Relaxed structures: SiGe3O8

Biaxial strain was applied to SiGe3O8 in the (001) plane. Positive strain is tensile. Indices refer to the conventional cell of the ordered crystal (Immm). On the tetragonal axes of the simpler crystal in which Ge and Si aren't told apart, (001) is of the type {110}. The atoms and the rest of the lattice relaxed, so that the only stress is the imposed one.

SiGe3O8 (Immm), relaxed in PBE+D3(BJ) (CP2K):
{"group": "Immm", "cell": {"a": 5.729, "b": 6.22, "c": 6.245}, "sites": [["Ge", "2d", 0, 0.5, 0], ["Ge", "4e", 0.2499, 0, 0], ["O", "4g", 0, 0.1958, 0], ["O", "4h", 0, 0.3004, 0.5], ["O", "8m", 0.2367, 0, 0.312], ["Si", "2c", 0, 0, 0.5]]}

SiGe3O8 (Immm), -3% biaxial strain in the (001) plane, relaxed in PBEsol (VASP):
{"group": "Immm", "cell": {"a": 5.504, "b": 5.982, "c": 6.249}, "sites": [["Ge", "2d", 0, 0.5, 0], ["Ge", "4e", 0.2496, 0.5, 0.5], ["O", "4g", 0, 0.197, 0], ["O", "4h", 0, 0.2982, 0.5], ["O", "8m", 0.2386, 0, 0.3095], ["Si", "2c", 0, 0, 0.5]]}

SiGe3O8 (Immm), -3% biaxial strain in the (001) plane, relaxed in PBE+D3(BJ) (CP2K):
{"group": "Immm", "cell": {"a": 5.557, "b": 6.034, "c": 6.296}, "sites": [["Ge", "2d", 0, 0.5, 0], ["Ge", "4e", 0.2497, 0.5, 0.5], ["O", "4g", 0, 0.1963, 0], ["O", "4h", 0, 0.2985, 0.5], ["O", "8m", 0.2375, 0, 0.3111], ["Si", "2c", 0, 0, 0.5]]}

SiGe3O8 (Immm), -1.5% biaxial strain in the (001) plane, relaxed in PBEsol (VASP):
{"group": "Immm", "cell": {"a": 5.589, "b": 6.075, "c": 6.218}, "sites": [["Ge", "2d", 0, 0.5, 0], ["Ge", "4e", 0.2499, 0.5, 0.5], ["O", "4g", 0, 0.1967, 0], ["O", "4h", 0, 0.2992, 0.5], ["O", "8m", 0.2384, 0, 0.3101], ["Si", "2c", 0, 0, 0.5]]}

SiGe3O8 (Immm), -1.5% biaxial strain in the (001) plane, relaxed in PBE+D3(BJ) (CP2K):
{"group": "Immm", "cell": {"a": 5.643, "b": 6.127, "c": 6.27}, "sites": [["Ge", "2d", 0, 0.5, 0], ["Ge", "4e", 0.2499, 0.5, 0.5], ["O", "4g", 0, 0.1961, 0], ["O", "4h", 0, 0.2994, 0.5], ["O", "8m", 0.2371, 0, 0.3116], ["Si", "2c", 0, 0, 0.5]]}

SiGe3O8 (Immm), +1.5% biaxial strain in the (001) plane, relaxed in PBEsol (VASP):
{"group": "Immm", "cell": {"a": 5.759, "b": 6.16, "c": 6.26}, "sites": [["Ge", "2c", 0, 0, 0.5], ["Ge", "4e", 0.2497, 0, 0], ["O", "4i", 0, 0, 0.1961], ["O", "4j", 0, 0.5, 0.3013], ["O", "8n", 0.2377, 0.3111, 0], ["Si", "2d", 0, 0.5, 0]]}

SiGe3O8 (Immm), +1.5% biaxial strain in the (001) plane, relaxed in PBE+D3(BJ) (CP2K):
{"group": "Immm", "cell": {"a": 5.815, "b": 6.223, "c": 6.314}, "sites": [["Ge", "2c", 0, 0, 0.5], ["Ge", "4e", 0.2497, 0, 0], ["O", "4i", 0, 0, 0.1956], ["O", "4j", 0, 0.5, 0.3014], ["O", "8n", 0.2362, 0.3124, 0], ["Si", "2d", 0, 0.5, 0]]}

SiGe3O8 (Immm), +3% biaxial strain in the (001) plane, relaxed in PBEsol (VASP):
{"group": "Immm", "cell": {"a": 5.845, "b": 6.134, "c": 6.352}, "sites": [["Ge", "2c", 0, 0, 0.5], ["Ge", "4e", 0.2496, 0, 0], ["O", "4i", 0, 0, 0.1959], ["O", "4j", 0, 0.5, 0.3025], ["O", "8n", 0.2373, 0.3115, 0], ["Si", "2d", 0, 0.5, 0]]}

SiGe3O8 (Immm), +3% biaxial strain in the (001) plane, relaxed in PBE+D3(BJ) (CP2K):
{"group": "Immm", "cell": {"a": 5.901, "b": 6.202, "c": 6.407}, "sites": [["Ge", "2c", 0, 0, 0.5], ["Ge", "4e", 0.2496, 0, 0], ["O", "4i", 0, 0, 0.1955], ["O", "4j", 0, 0.5, 0.3025], ["O", "8n", 0.2356, 0.3127, 0], ["Si", "2d", 0, 0.5, 0]]}

SiGe3O8 (Immm), +3% biaxial strain in the (001) plane, other dimensions held, relaxed in PBEsol (VASP):
{"group": "Immm", "cell": {"a": 5.845, "b": 6.188, "c": 6.352}, "sites": [["Ge", "2c", 0, 0, 0.5], ["Ge", "4e", 0.2496, 0, 0], ["O", "4i", 0, 0, 0.1954], ["O", "4j", 0, 0.5, 0.3028], ["O", "8n", 0.2373, 0.3119, 0], ["Si", "2d", 0, 0.5, 0]]}

SiGe3O8 (Immm), +3% biaxial strain in the (001) plane, other dimensions held, relaxed in PBE+D3(BJ) (CP2K):
{"group": "Immm", "cell": {"a": 5.901, "b": 6.246, "c": 6.407}, "sites": [["Ge", "2c", 0, 0, 0.5], ["Ge", "4e", 0.2496, 0, 0], ["O", "4i", 0, 0, 0.1951], ["O", "4j", 0, 0.5, 0.3027], ["O", "8n", 0.2357, 0.3131, 0], ["Si", "2d", 0, 0.5, 0]]}
